Crystal record: MnFeNi2 (Imm2)

The starting structure is that of Ni3Fe (I4/mmm), with 1/3 of the Ni replaced by Mn in one ordered arrangement.

VASP relaxed the cell in PBEsol, with PBE PAW potentials (Mn_pv, Fe, Ni), a 500 eV cutoff, Gaussian smearing of 0.1 eV. A copy was also relaxed with the machine-learned potential PET-OMat-S.

Computing times, on virtual CPUs of a shared server
Method | k-points | One run
PBEsol (VASP) | 11×11×6 | 3.1 min on 8 CPUs
PET-OMat-S | n/a | under 1 s on 1 CPU
One run is the wall time to compute the 8-atom cell from scratch, at fixed geometry with those k-points, plus any analysis of its bands, orbitals and charges, which differs between methods.

The relaxed crystal lies within 0.1 Å of the higher symmetry I-4m2. In a test of crystals so near a higher symmetry, about one in twenty had stopped over 1 meV per atom short of its minimum. The density of states is a broadened average over interpolated bands, and can be 20% or more from the value at the Fermi level itself. The formation energy's elemental references include antiferromagnetic fcc Mn. Bulk MnFeNi2 was computed with one antiparallel order, which can lower its symmetry. At its relaxed geometry under PBEsol, the parallel order ends about 130 meV per magnetic atom higher, and no other order was tried. The k-mesh alone can make changes of about 3% in the density of states, so its trend here is hardly resolved.

Property | PBEsol | PET-OMat-S
Formation energy (eV/atom) | 0.001 | −0.011
Volume per atom (Å³) | 10.63 | 11.03
Bulk modulus (GPa) | n/a | 59
Density of states within 0.4 eV of E_F (states/eV per atom) | 1.37 | n/a

It has no band gap in PBEsol, and the states at the Fermi level are mainly Ni d, Fe d and Mn d. The force field MEAM disagrees on the bulk modulus, giving 167 GPa.

At 0 K, PET-OMat-S finds no imaginary vibration in a supercell of 32 atoms.

The crystal is orthorhombic (Imm2). Its 8-atom cell in JSON:
{"lattice_angstrom": [[0.0, 0.0, 3.4861], [-3.4875, 0.0, 0.0], [0.0, -6.9946, 0.0]], "species": ["Mn", "Mn", "Fe", "Fe", "Ni", "Ni", "Ni", "Ni"], "fractional": [[0.0, 0.5, 0.2525], [0.5, 0.0, 0.7525], [0.0, 0.0, 0.9973], [0.5, 0.5, 0.4973], [0.0, 0.0, 0.5001], [0.5, 0.0, 0.2501], [0.5, 0.5, 0.0001], [0.0, 0.5, 0.7501]]}